Relaxed structures: YAlF6

In YAlF6, every Y atom was replaced by Sc or La. Each began in the structure of YAlF6, and the atoms and the lattice relaxed within its symmetry.

YAlF6 (Fm-3m), relaxed in r2SCAN+D3(BJ) (our DFT code):
{"group": "Fm-3m", "cell": {"a": 7.937}, "sites": [["Al", "4b", 0, 0, 0.5], ["F", "24e", 0, 0, 0.273], ["Y", "4a", 0, 0, 0]]}

YAlF6 (Fm-3m), relaxed in TM (VASP):
{"group": "Fm-3m", "cell": {"a": 7.951}, "sites": [["Al", "4b", 0, 0, 0.5], ["F", "24e", 0, 0, 0.2727], ["Y", "4a", 0, 0, 0]]}

ScAlF6 (Fm-3m), relaxed in r2SCAN+D3(BJ) (our DFT code):
{"group": "Fm-3m", "cell": {"a": 7.614}, "sites": [["Al", "4b", 0, 0, 0.5], ["F", "24e", 0, 0, 0.2636], ["Sc", "4a", 0, 0, 0]]}

ScAlF6 (Fm-3m), relaxed in TM (VASP):
{"group": "Fm-3m", "cell": {"a": 7.65}, "sites": [["Al", "4b", 0, 0, 0.5], ["F", "24e", 0, 0, 0.2641], ["Sc", "4a", 0, 0, 0]]}

LaAlF6 (Fm-3m), relaxed in r2SCAN (our DFT code):
{"group": "Fm-3m", "cell": {"a": 8.28}, "sites": [["Al", "4b", 0, 0, 0.5], ["F", "24e", 0, 0, 0.2817], ["La", "4a", 0, 0, 0]]}

LaAlF6 (Fm-3m), relaxed in r2SCAN+D3(BJ) (our DFT code):
{"group": "Fm-3m", "cell": {"a": 8.267}, "sites": [["Al", "4b", 0, 0, 0.5], ["F", "24e", 0, 0, 0.2816], ["La", "4a", 0, 0, 0]]}

LaAlF6 (Fm-3m), relaxed in TM (VASP):
{"group": "Fm-3m", "cell": {"a": 8.27}, "sites": [["Al", "4b", 0, 0, 0.5], ["F", "24e", 0, 0, 0.281], ["La", "4a", 0, 0, 0]]}

ScAlF6 (Fm-3m), held on the lattice of YAlF6, relaxed in r2SCAN (our DFT code):
{"group": "Fm-3m", "cell": {"a": 7.95}, "sites": [["Al", "4b", 0, 0, 0.5], ["F", "24e", 0, 0, 0.2643], ["Sc", "4a", 0, 0, 0]]}

ScAlF6 (Fm-3m), held on the lattice of YAlF6, relaxed in PBEsol (Quantum ESPRESSO):
{"group": "Fm-3m", "cell": {"a": 7.946}, "sites": [["Al", "4b", 0, 0, 0.5], ["F", "24e", 0, 0, 0.2631], ["Sc", "4a", 0, 0, 0]]}

ScAlF6 (Fm-3m), held on the lattice of YAlF6, relaxed in r2SCAN+D3(BJ) (our DFT code):
{"group": "Fm-3m", "cell": {"a": 7.937}, "sites": [["Al", "4b", 0, 0, 0.5], ["F", "24e", 0, 0, 0.2643], ["Sc", "4a", 0, 0, 0]]}

ScAlF6 (Fm-3m), held on the lattice of YAlF6, relaxed in TM (VASP):
{"group": "Fm-3m", "cell": {"a": 7.951}, "sites": [["Al", "4b", 0, 0, 0.5], ["F", "24e", 0, 0, 0.2647], ["Sc", "4a", 0, 0, 0]]}
